Computed properties of SrFeAl2 (P21/m)

SrFeAl2 was derived from SrNiAl2 (Cmcm) by replacing Ni by Fe.

How was it computed?
We optimised the atoms and lattice with plane-wave r2SCAN in our DFT code, keeping the symmetry. For comparison we relaxed it with the hybrid HSE06 (our DFT code).

Computing times, on virtual CPUs of a shared AMD EPYC server
Method | k-points | One run
r2SCAN (our DFT code) | 5×4×4 | 3.4 min on 2 CPUs
r2SCAN+rVV10 (our DFT code) | 5×4×4 | 4.9 min on 8 CPUs
HSE06 (our DFT code) | 5×4×4 | 1.8 min on 8 CPUs
PBEsol+DMFT (w2dynamics) | 8×6×6 | not given
One run is the wall time to compute the 16-atom cell from scratch, at fixed geometry with those k-points, plus any analysis of its bands, orbitals and charges, which differs between methods. DMFT's k-points and times are for primitive cells, which can have fewer atoms, and one run covers its bands and all the iterations of its loop.

The relaxed crystal lies within 0.1 Å of the higher symmetry Cmcm. In a test of crystals so near a higher symmetry, about one in twenty had stopped over 1 meV per atom short of its minimum. r2SCAN: This metal's shear constants change too much with the k-mesh or smearing to give. r2SCAN tends to overstate a metal's moments. HSE06 tends to make a metal's bands too wide and its moments too large, so a GGA is often nearer to measurement. The density of states is a broadened average over interpolated bands, and can be 20% or more from the value at the Fermi level itself. Bulk SrFeAl2 was computed with one antiparallel order, which can lower its symmetry. At its relaxed geometry under PBEsol, the parallel order ends about 30 meV per magnetic atom higher, and no other order was tried. That test may not hold for r2SCAN, which finds much larger moments.

Where are the atoms?
The crystal is monoclinic (P21/m). Its 16-atom cell in extended XYZ format, in Å:
16
Lattice="-2.086 5.9079 0 0 0 -7.233 -8.3493 -0.0017 0" pbc="T T T"
Al -8.35 3.759 -6.776
Al -6.26 2.146 -0.457
Al -6.26 2.146 -3.159
Al -8.35 3.759 -4.074
Al -4.175 3.76 -6.776
Al -2.085 2.147 -0.457
Al -2.085 2.147 -3.159
Al -4.175 3.76 -4.074
Fe -6.264 3.333 -5.425
Fe -8.346 2.572 -1.808
Fe -2.09 3.334 -5.425
Fe -4.171 2.573 -1.808
Sr -8.357 0.605 -5.425
Sr -6.253 5.301 -1.808
Sr -4.183 0.606 -5.425
Sr -2.078 5.301 -1.808

What does the calculation predict?
Method | Formation energy (eV/atom) | Volume per atom (Å³) | Bulk modulus (GPa) | Density of states within 0.4 eV of E_F (states/eV per atom)
r2SCAN | −0.086 | 22.30 | 47 | 0.71
HSE06 | −0.062 | 22.94 | n/a | 0.47

It has no band gap in r2SCAN. It has none in HSE06 either. OptB88-vdW in the program VASP disagrees on the density of states within 0.4 eV of E_F, giving 1.05 states/eV per atom. PBEsol in our DFT code disagrees on the density of states within 0.4 eV of E_F, giving 1.01 states/eV per atom. OFR2 in the program VASP has no result, as it failed a test of convergence. Dynamical mean-field theory (PBEsol+DMFT in w2dynamics; U = 6.6 eV and J = 0.82 eV on Fe d) describes the paramagnet at 600 K. Such results depend on U and J. The paramagnet is a metal whose quasiparticles are damped, so its mass enhancement is rough. It has a mass enhancement of 2.5 and unscreened d moments of up to 1.4 μB.

What is known of its stability?
At 0 K, PBEsol in our DFT code finds no imaginary vibration at the zone centre.